Relaxed structures: TiVO4

Biaxial strain was applied to TiVO4 in the (001) plane. Positive strain is tensile. Indices refer to the conventional cell of the ordered crystal (P21/c). On the tetragonal axes of the simpler crystal in which Ti and V aren't told apart, (001) is of the type {101}. The atoms and the rest of the lattice relaxed, so that the only stress is the imposed one.

TiVO4 (P21/c), spin-polarized, relaxed in r2SCAN (VASP):
{"group": "P2_1/c", "cell": {"a": 5.417, "b": 4.534, "c": 5.418, "beta": 114.02}, "sites": [["O", "4e", 0.1526, 0.1955, 0.3478], ["O", "4e", 0.3531, 0.7056, 0.6499], ["Ti", "2a", 0, 0, 0], ["V", "2d", 0.5, 0, 0.5]]}

TiVO4 (P21/c), spin-polarized, relaxed in PBEsol (VASP):
{"group": "P2_1/c", "cell": {"a": 5.4, "b": 4.564, "c": 5.395, "beta": 115.43}, "sites": [["O", "4e", 0.1566, 0.194, 0.3541], ["O", "4e", 0.3548, 0.7013, 0.6575], ["Ti", "2a", 0, 0, 0], ["V", "2d", 0.5, 0, 0.5]]}

TiVO4 (P21/c), -0.5% biaxial strain in the (001) plane, spin-polarized, relaxed in r2SCAN (VASP):
{"group": "P2_1/c", "cell": {"a": 5.389, "b": 4.512, "c": 5.429, "beta": 113.76}, "sites": [["O", "4e", 0.1523, 0.1961, 0.3469], ["O", "4e", 0.3534, 0.7063, 0.6507], ["Ti", "2a", 0, 0, 0], ["V", "2d", 0.5, 0, 0.5]]}

TiVO4 (P21/c), -0.5% biaxial strain in the (001) plane, spin-polarized, relaxed in PBEsol (VASP):
{"group": "P2_1/c", "cell": {"a": 5.372, "b": 4.541, "c": 5.407, "beta": 115.22}, "sites": [["O", "4e", 0.1561, 0.1946, 0.3532], ["O", "4e", 0.3552, 0.7022, 0.6585], ["Ti", "2a", 0, 0, 0], ["V", "2d", 0.5, 0, 0.5]]}

TiVO4 (P21/c), -1% biaxial strain in the (001) plane, spin-polarized, relaxed in r2SCAN (VASP):
{"group": "P2_1/c", "cell": {"a": 5.362, "b": 4.489, "c": 5.441, "beta": 113.52}, "sites": [["O", "4e", 0.1519, 0.1967, 0.3459], ["O", "4e", 0.3536, 0.707, 0.6515], ["Ti", "2a", 0, 0, 0], ["V", "2d", 0.5, 0, 0.5]]}

TiVO4 (P21/c), -1% biaxial strain in the (001) plane, spin-polarized, relaxed in PBEsol (VASP):
{"group": "P2_1/c", "cell": {"a": 5.345, "b": 4.518, "c": 5.421, "beta": 115.03}, "sites": [["O", "4e", 0.1556, 0.1953, 0.3522], ["O", "4e", 0.3555, 0.7032, 0.6595], ["Ti", "2a", 0, 0, 0], ["V", "2d", 0.5, 0, 0.5]]}

TiVO4 (P21/c), -1.5% biaxial strain in the (001) plane, spin-polarized, relaxed in r2SCAN (VASP):
{"group": "P2_1/c", "cell": {"a": 5.335, "b": 4.466, "c": 5.454, "beta": 113.28}, "sites": [["O", "4e", 0.1516, 0.1974, 0.3448], ["O", "4e", 0.3538, 0.7077, 0.6523], ["Ti", "2a", 0, 0, 0], ["V", "2d", 0.5, 0, 0.5]]}

TiVO4 (P21/c), -1.5% biaxial strain in the (001) plane, spin-polarized, relaxed in PBEsol (VASP):
{"group": "P2_1/c", "cell": {"a": 5.318, "b": 4.495, "c": 5.435, "beta": 114.84}, "sites": [["O", "4e", 0.1552, 0.1961, 0.351], ["O", "4e", 0.3557, 0.7044, 0.6606], ["Ti", "2a", 0, 0, 0], ["V", "2d", 0.5, 0, 0.5]]}

TiVO4 (P21/c), -1.5% biaxial strain in the (001) plane, other dimensions held, spin-polarized, relaxed in r2SCAN (VASP):
{"group": "P2_1/c", "cell": {"a": 5.336, "b": 4.466, "c": 5.404, "beta": 113.69}, "sites": [["O", "4e", 0.1522, 0.198, 0.3463], ["O", "4e", 0.3535, 0.7079, 0.6521], ["Ti", "2a", 0, 0, 0], ["V", "2d", 0.5, 0, 0.5]]}

TiVO4 (P21/c), -1.5% biaxial strain in the (001) plane, other dimensions held, spin-polarized, relaxed in PBEsol (VASP):
{"group": "P2_1/c", "cell": {"a": 5.319, "b": 4.495, "c": 5.38, "beta": 115.09}, "sites": [["O", "4e", 0.1556, 0.1961, 0.3526], ["O", "4e", 0.3556, 0.7042, 0.6592], ["Ti", "2a", 0, 0, 0], ["V", "2d", 0.5, 0, 0.5]]}
